Relaxed structures: Sb3GaSe2Te4

In a sheet of Sb3GaSe2Te4, every Ga atom was replaced by Sc, In or Bi. Each began in the structure of Sb3GaSe2Te4, and the atoms and the in-plane lattice relaxed within its symmetry.

A sheet of Sb3GaSe2Te4, relaxed in PBE (VASP):
10
Lattice="0 -7.1264 0 4.2371 0 0 0 0 19.91" pbc="T T F"
Te 2.119 -5.613 6.048
Te 0 -1.969 6.671
Ga 0 -6.525 7.46
Sb 2.119 -3.41 8.214
Se 0 -5.227 9.596
Se 2.119 -1.472 10.228
Sb 2.119 -6.18 11.766
Sb 0 -2.651 11.847
Te 0 -0.26 13.496
Te 2.119 -3.868 13.693

A sheet of Sb3ScSe2Te4, held on the lattice of Sb3GaSe2Te4, relaxed in PBE (VASP):
10
Lattice="0 -7.2317 0 4.1854 0 0 0 0 19.91" pbc="T T F"
Te 0 -2.3 6.367
Te 2.093 -6.197 6.462
Sb 2.093 -3.709 7.852
Sc 0 -7.214 8.291
Se 0 -4.997 9.836
Se 2.093 -1.102 9.796
Sb 2.093 -6.1 11.575
Sb 0 -2.43 11.866
Te 2.093 -3.665 13.513
Te 0 -0.012 13.462
